Crystal record: Co5Pt2Cu (P3m1)

Co5Pt2Cu was built from Co5Ag2Cu (P3m1; itself made from Co by substitution) by replacing Ag by Pt.

Method
PBEsol: plane-wave DFT (GPAW), gave the structure
PET-OMat-S: machine-learned potential, relaxed for itself
r2SCAN: meta-GGA DFT (VASP), at the PBEsol geometry

Computing times, on virtual CPUs of a shared server
Method | k-points | One run
PBEsol (GPAW) | 17×17×2 | 5.2 min on 8 CPUs
r2SCAN (VASP) | 17×17×2 | not given
PET-OMat-S | n/a | under 1 s on 1 CPU
One run is the wall time to compute the 8-atom cell from scratch, at fixed geometry with those k-points, plus any analysis of its bands, orbitals and charges, which differs between methods.

The density of states is a broadened average over interpolated bands, and can be 20% or more from the value at the Fermi level itself. The spins were started parallel, and another order may lie lower.

Structure
The crystal is trigonal (P3m1). Its primitive cell in fractional coordinates:
a, b, c = 2.598, 2.598, 16.507 Å; α, β, γ = 90°, 90°, 120°
Co 0.3333 0.6667 0.0647
Co 0.3333 0.6667 0.3276
Co 0.6667 0.3333 0.4426
Co 0.3333 0.6667 0.5617
Co 0.6667 0.3333 0.6758
Cu 0.3333 0.6667 0.7981
Pt 0.6667 0.3333 0.1957
Pt 0.6667 0.3333 0.9339

Properties
Property | PBEsol | PET-OMat-S | r2SCAN
Formation energy (eV/atom) | 0.055 | 0.029 | n/a
Spin moment per atom (μB) | 1.11 | n/a | 1.20
Volume per atom (Å³) | 12.07 | 12.49 | n/a
Bulk modulus (GPa) | n/a | 188 | n/a
Density of states at E_F (states/eV per atom) | 0.87 | n/a | 0.75

It has no band gap in PBEsol, and the states at the Fermi level are mainly Co d.

Stability
At 0 K, PET-OMat-S finds no imaginary vibration at the zone centre. In PBEsol it is unstable against its elements.